Computed properties of LuYIr6B4 (P6/mmm)

This crystal was built from LuLaIr6B4 (P6/mmm; itself made from LuIr3B2 by substitution) by replacing La by Y.

PBE: plane-wave DFT (VASP), gave the structure
PET-OMAD-S: machine-learned potential, relaxed for itself
PBEsol: plane-wave DFT (GPAW), relaxed for itself

Computing times, on virtual CPUs of a shared server
Method | k-points | One run
PBE (VASP) | 6×6×5 | not given
PBEsol (GPAW) | 6×6×5 | 2.2 min on 6 CPUs
PET-OMAD-S | n/a | under 1 s on 1 CPU
One run is the wall time to compute the 12-atom cell from scratch, at fixed geometry with those k-points, plus any analysis of its bands, orbitals and charges, which differs between methods.

The density of states is a broadened average over interpolated bands, and can be 20% or more from the value at the Fermi level itself. The k-mesh alone can make changes of about 3% in the density of states, so its trend here is hardly resolved.

The crystal is hexagonal (P6/mmm). Its primitive cell in POSCAR format:
LuYIr6B4
1.0
0 2.7146 -4.7018
0 2.7146 4.7018
6.3433 0 0
B Y Lu Ir
4 1 1 6
Direct
0.6667 0.3333 0
0.3333 0.6667 0
0.6667 0.3333 0.5
0.3333 0.6667 0.5
0 0 0.5
0 0 0
0 0.5 0.7516
0.5 0.5 0.7516
0.5 0 0.7516
0 0.5 0.2484
0.5 0.5 0.2484
0.5 0 0.2484

At 0 K, PET-OMAD-S finds a vibration that is very soft or unstable.

Method | Formation energy (eV/atom) | Volume per atom (Å³) | Density of states within 0.4 eV of E_F (states/eV per atom)
PBE | −0.677 | 13.49 | 0.35
PET-OMAD-S | −0.658 | 13.14 | n/a
PBEsol | −0.675 | 13.11 | 0.35

It has no band gap in PBE, and the states at the Fermi level are mainly Ir d.